Trigonal Ga7P2N4Sb from first principles

This crystal was built from Ga7P2As4Sb (R3m; itself made from GaAs by substitution) by replacing As by N.

The geometry is from r2SCAN (our DFT code, 500 eV cutoff) under symmetry constraints. Values from PBEsol (our DFT code) and the machine-learned potential PET-OMAD-S follow a separate relaxation.

Computing times, on virtual CPUs of a shared AMD EPYC server
Method | k-points | One run
r2SCAN (our DFT code) | 10×10×10 | 3.5 min on 2 CPUs
r2SCAN (VASP) | 10×10×10 | not given
PBEsol (our DFT code) | 10×10×10 | 2.9 min on 1 CPU
r2SCAN+SOC (our DFT code) | 10×10×10 | 2.5 min on 8 CPUs
HISS (our DFT code) | 6×6×6 | 71 s on 8 CPUs
HSE06 (our DFT code) | 10×10×10 | 2.6 min on 16 CPUs
PET-OMAD-S | n/a | under 1 s on 1 CPU
One run is the wall time to compute the 14-atom cell from scratch, at fixed geometry with those k-points, plus any analysis of its bands, orbitals and charges, which differs between methods.

An atom moved by 1.4 Å as the cell relaxed, so its bonds may not be those that it was built with. The formation energy's elemental references include orthorhombic P. The density of states is a broadened average over interpolated bands, and can be 20% or more from the value at the Fermi level itself.

Property | Method and value
Formation energy (eV/atom) | r2SCAN gives −0.221, PBEsol gives −0.183, PET-OMAD-S gives −0.208
Volume per atom (Å³) | r2SCAN gives 16.23, PBEsol gives 15.69, PET-OMAD-S gives 15.70
Density of states within 0.4 eV of E_F (states/eV per atom) | r2SCAN gives 0.11, PBEsol gives 0.14

It has no band gap in r2SCAN, and the states at the Fermi level are mainly Ga p, Sb p and P p. It has none in HSE06 either.

At 0 K, PET-OMAD-S finds almost no stiffness against one strain.

The crystal is trigonal, R3m (No. 160, hexagonal axes), with a = 3.349 Å, c = 70.162 Å. Its sites are P 3a (0, 0, 0.5984), 3a (0, 0, 0.3133); Ga 3a (0, 0, 0.9959), 3a (0, 0, 0.6995), 3a (0, 0, 0.4555), 3a (0, 0, 0.1588), 3a (0, 0, 0.8616), 3a (0, 0, 0.5646), 3a (0, 0, 0.2806); N 3a (0, 0, 0.0230), 3a (0, 0, 0.4844), 3a (0, 0, 0.1871), 3a (0, 0, 0.8898); Sb 3a (0, 0, 0.7374).